Relaxed structures: C14H12N2Se4

In C14H12N2Se4 at 2 GPa, every Se atom was replaced by S or Te. Each began in the structure of C14H12N2Se4, and the atoms and the lattice relaxed at 2 GPa within its symmetry.

C14H12N2Se4 (P-1), at 2 GPa, relaxed in r2SCAN+D3(BJ):
{"group": "P-1", "cell": {"a": 4.249, "b": 8.842, "c": 9.257, "alpha": 101.14, "beta": 92.14, "gamma": 96.5}, "sites": [["C", "2i", 0.1182, 0.5295, 0.4533], ["C", "2i", 0.2107, 0.4334, 0.3264], ["C", "2i", 0.2127, 0.9208, 0.1282], ["C", "2i", 0.262, 0.6827, 0.4889], ["C", "2i", 0.4325, 0.4926, 0.2417], ["C", "2i", 0.439, 0.0194, 0.0668], ["C", "2i", 0.4799, 0.7373, 0.399], ["H", "2i", 0.1186, 0.3119, 0.2936], ["H", "2i", 0.2091, 0.763, 0.586], ["H", "2i", 0.2764, 0.3163, 0.7894], ["H", "2i", 0.3995, 0.146, 0.58], ["H", "2i", 0.4823, 0.8669, 0.8661], ["H", "2i", 0.4824, 0.5755, 0.856], ["N", "2i", 0.441, 0.3581, 0.7207], ["Se", "2i", 0.0635, 0.723, 0.0293], ["Se", "2i", 0.0788, 0.0022, 0.3099]]}

C14H12N2S4 (P-1), at 2 GPa, relaxed in r2SCAN+D3(BJ):
{"group": "P-1", "cell": {"a": 4.068, "b": 8.628, "c": 9.431, "alpha": 104.11, "beta": 90.88, "gamma": 97.37}, "sites": [["C", "2i", 0.1186, 0.5308, 0.4522], ["C", "2i", 0.1998, 0.4316, 0.3193], ["C", "2i", 0.2117, 0.9184, 0.1316], ["C", "2i", 0.2738, 0.6899, 0.4919], ["C", "2i", 0.4239, 0.4933, 0.2332], ["C", "2i", 0.4422, 0.0216, 0.0674], ["C", "2i", 0.4928, 0.7466, 0.4004], ["H", "2i", 0.0979, 0.3056, 0.2825], ["H", "2i", 0.2298, 0.7732, 0.5932], ["H", "2i", 0.2676, 0.3094, 0.7941], ["H", "2i", 0.3763, 0.1325, 0.5758], ["H", "2i", 0.475, 0.8585, 0.8649], ["H", "2i", 0.498, 0.5772, 0.869], ["N", "2i", 0.4378, 0.352, 0.7249], ["S", "2i", 0.0722, 0.7265, 0.0391], ["S", "2i", 0.0948, 0.0012, 0.3012]]}

C14H12N2S4 (P-1), at 2 GPa, relaxed in rVV10:
{"group": "P-1", "cell": {"a": 4.136, "b": 8.687, "c": 9.327, "alpha": 103.83, "beta": 91.31, "gamma": 97.08}, "sites": [["C", "2i", 0.1181, 0.5302, 0.4519], ["C", "2i", 0.2046, 0.4295, 0.3193], ["C", "2i", 0.2115, 0.9188, 0.1318], ["C", "2i", 0.2689, 0.6893, 0.4903], ["C", "2i", 0.4276, 0.4895, 0.232], ["C", "2i", 0.4427, 0.0209, 0.0685], ["C", "2i", 0.4878, 0.7448, 0.398], ["H", "2i", 0.1071, 0.3034, 0.284], ["H", "2i", 0.2203, 0.7737, 0.5913], ["H", "2i", 0.2689, 0.3134, 0.7973], ["H", "2i", 0.3842, 0.1345, 0.5786], ["H", "2i", 0.4719, 0.8607, 0.8614], ["H", "2i", 0.4907, 0.5824, 0.8698], ["N", "2i", 0.4387, 0.3553, 0.7274], ["S", "2i", 0.0724, 0.7275, 0.0367], ["S", "2i", 0.0914, 0.0004, 0.3038]]}

C14H12N2Te4 (P-1), at 2 GPa, relaxed in r2SCAN+D3(BJ):
{"group": "P-1", "cell": {"a": 3.213, "b": 9.564, "c": 12.847, "alpha": 69.59, "beta": 85.54, "gamma": 84.64}, "sites": [["C", "2i", 0.0011, 0.6598, 0.6074], ["C", "2i", 0.0141, 0.9292, 0.5438], ["C", "2i", 0.0343, 0.2051, 0.4755], ["C", "2i", 0.0894, 0.9137, 0.6547], ["C", "2i", 0.1233, 0.776, 0.7352], ["C", "2i", 0.456, 0.1869, 0.8874], ["C", "2i", 0.4925, 0.9637, 0.0581], ["H", "2i", 0.0363, 0.4452, 0.4035], ["H", "2i", 0.1084, 0.2025, 0.5565], ["H", "2i", 0.1241, 0.549, 0.7727], ["H", "2i", 0.1325, 0.0091, 0.6784], ["H", "2i", 0.1907, 0.7589, 0.82], ["H", "2i", 0.4333, 0.035, 0.1086], ["N", "2i", 0.079, 0.6509, 0.7115], ["Te", "2i", 0.3561, 0.3442, 0.9677], ["Te", "2i", 0.4994, 0.7308, 0.2854]]}

C14H12N2Te4 (P-1), at 2 GPa, relaxed in rVV10:
{"group": "P-1", "cell": {"a": 3.263, "b": 9.627, "c": 12.886, "alpha": 69.54, "beta": 85.79, "gamma": 85.08}, "sites": [["C", "2i", 0.0086, 0.6595, 0.6092], ["C", "2i", 0.0152, 0.9295, 0.5442], ["C", "2i", 0.0301, 0.2058, 0.4744], ["C", "2i", 0.0892, 0.9153, 0.6553], ["C", "2i", 0.1266, 0.7781, 0.7367], ["C", "2i", 0.4593, 0.1867, 0.8868], ["C", "2i", 0.4915, 0.9635, 0.0584], ["H", "2i", 0.026, 0.4461, 0.4011], ["H", "2i", 0.1047, 0.2041, 0.5555], ["H", "2i", 0.1281, 0.0115, 0.6785], ["H", "2i", 0.1352, 0.5502, 0.7757], ["H", "2i", 0.1926, 0.7622, 0.8218], ["H", "2i", 0.4318, 0.0349, 0.1089], ["N", "2i", 0.0869, 0.6519, 0.7137], ["Te", "2i", 0.3601, 0.3441, 0.9686], ["Te", "2i", 0.4943, 0.7302, 0.2879]]}
